Relaxed structures: HfZrC2

In HfZrC2, every Hf atom was replaced by Ti, V or Nb. Each began in the structure of HfZrC2, and the atoms and the lattice relaxed within its symmetry.

HfZrC2 (R-3m), relaxed in PBE (VASP):
{"group": "R-3m", "cell": {"a": 3.309, "c": 16.204}, "sites": [["C", "6c", 0, 0, 0.2512], ["Hf", "3a", 0, 0, 0], ["Zr", "3b", 0, 0, 0.5]]}

TiZrC2 (R-3m), relaxed in PBE (VASP):
{"group": "R-3m", "cell": {"a": 3.212, "c": 15.639}, "sites": [["C", "6c", 0, 0, 0.2553], ["Ti", "3a", 0, 0, 0], ["Zr", "3b", 0, 0, 0.5]]}

VZrC2 (R-3m), relaxed in PBE (VASP):
{"group": "R-3m", "cell": {"a": 3.143, "c": 15.341}, "sites": [["C", "6c", 0, 0, 0.2588], ["V", "3a", 0, 0, 0], ["Zr", "3b", 0, 0, 0.5]]}

NbZrC2 (R-3m), relaxed in PBE (VASP):
{"group": "R-3m", "cell": {"a": 3.24, "c": 15.945}, "sites": [["C", "6c", 0, 0, 0.2539], ["Nb", "3a", 0, 0, 0], ["Zr", "3b", 0, 0, 0.5]]}

NbZrC2 (R-3m), held on the lattice of HfZrC2, relaxed in PBE (VASP):
{"group": "R-3m", "cell": {"a": 3.309, "c": 16.204}, "sites": [["C", "6c", 0, 0, 0.254], ["Nb", "3a", 0, 0, 0], ["Zr", "3b", 0, 0, 0.5]]}
